Tetragonal Pb2TiRuO6 from first principles

This crystal was derived from Sr2TiRuO6 (I4/m; itself made from SrRuO3 by substitution) by replacing Sr by Pb.

How was it computed?
Our DFT code relaxed the cell in PBE, with our DFT code's soft PAW datasets, plane waves to 420 eV, Gaussian smearing of 0.1 eV. A copy was also relaxed with the machine-learned potential MACE-MPA-0.

Computing times, on virtual CPUs of a shared Intel Xeon (Granite Rapids) server
Method | k-points | One run
PBE (our DFT code) | 8×8×8 | 3.3 min on 1 CPU
r2SCAN (our DFT code) | 8×8×8 | 2.6 min on 2 CPUs
HSE06 (our DFT code) | 4×4×4 | 94 s on 4 CPUs
MACE-MPA-0 | n/a | under 1 s on 1 CPU
One run is the wall time to compute the 10-atom cell from scratch, at fixed geometry with those k-points, plus any analysis of its bands, orbitals and charges, which differs between methods.

The density of states is a broadened average over interpolated bands, and can be 20% or more from the value at the Fermi level itself. Bulk Pb2TiRuO6 was computed with parallel spins. At its relaxed geometry under PBE, the lower of two antiparallel starts ends about 20 meV per magnetic atom higher, and no other order was tried.

Where are the atoms?
data_Pb2TiRuO6
_symmetry_space_group_name_H-M 'I4/m'
_symmetry_Int_Tables_number 87
_cell_length_a 5.606
_cell_length_b 5.606
_cell_length_c 7.974
_cell_angle_alpha 90
_cell_angle_beta 90
_cell_angle_gamma 90
loop_
_atom_site_label
_atom_site_fract_x
_atom_site_fract_y
_atom_site_fract_z
O1 0.273 0.2251 0
O2 0 0 0.2491
Ti1 0 0 0
Pb1 0 0.5 0.25
Ru1 0 0 0.5

What does the calculation predict?
Property | PBE | MACE-MPA-0
Formation energy (eV/atom) | −1.613 | −1.785
Spin moment per atom (μB) | 0.20 | n/a
Volume per atom (Å³) | 12.53 | 12.66
Density of states at E_F (states/eV per atom) | 0.26 | n/a

It has no band gap in PBE. In Quantum ESPRESSO, PBE converged to another spin state.

What is known of its stability?
At 0 K, MACE-MPA-0 finds it unstable, with imaginary vibration at the zone centre (down to 31i cm⁻¹).